Computed properties of Zr3SiGe2O12 (P2)

This crystal was modelled from SnSiO4 (P2; itself made from SiO2 by substitution) by replacing 66.7% of the Si by Ge in an ordered pattern, then replacing Sn by Zr.

Method
We optimised the atoms and lattice with plane-wave PBE in Quantum ESPRESSO, keeping the symmetry. We then ran the hybrid HSE06 (VASP) on the result.

Computing times, on virtual CPUs of a shared server
Method | k-points | One run
PBE (Quantum ESPRESSO) | 4×4×2 | 3.6 min on 8 CPUs
r2SCAN (VASP) | 4×4×2 | not given
HSE06 (VASP) | 2×2×1 | not given
One run is the wall time to compute the 18-atom cell from scratch, at fixed geometry with those k-points, plus any analysis of its bands, orbitals and charges, which differs between methods.

An atom moved by 1.8 Å as the cell relaxed, so its bonds may not be those that it was built with.

Structure
The crystal is monoclinic (P2). Its primitive cell in extended XYZ format, in Å:
18
Lattice="5.7706 0 -0.1329 0 6.2712 0 -0.2462 0 9.9574" pbc="T T T"
O 0.821 3.231 6.309
O 3.512 1.234 8.874
O 2.949 4.841 7.284
O 1.541 3.094 9.097
O 4.465 0.97 5.874
O 0.236 5.42 8.095
O 3.984 3.094 0.727
O 1.059 0.97 3.95
O 5.288 5.42 1.729
O 4.703 3.231 3.515
O 2.012 1.234 0.951
O 2.575 4.841 2.541
Si 2.885 2.166 -0.066
Ge 1.386 4.15 7.695
Ge 4.138 4.15 2.129
Zr 4.259 6.26 7.553
Zr -0.123 2.146 4.979
Zr 1.266 6.26 2.271

Stability
At 0 K, the machine-learned potential MACE-MPA-0 finds it unstable, with imaginary vibration at the zone centre (down to 26i cm⁻¹).

Properties
Property | Method and value
Band gap (eV) | PBE gives 4.51, HSE06 gives 6.17
Formation energy (eV/atom) | PBE gives −2.597
Volume per atom (Å³) | PBE gives 20.01

In PBE the gap is indirect; the valence edge is mainly O p. Local-orbital PBEsol in the program SIESTA has no result, as its relaxation didn't settle in 14 steps. The force field rigid-ion Morse has no result, as it relaxes the crystal to another structure.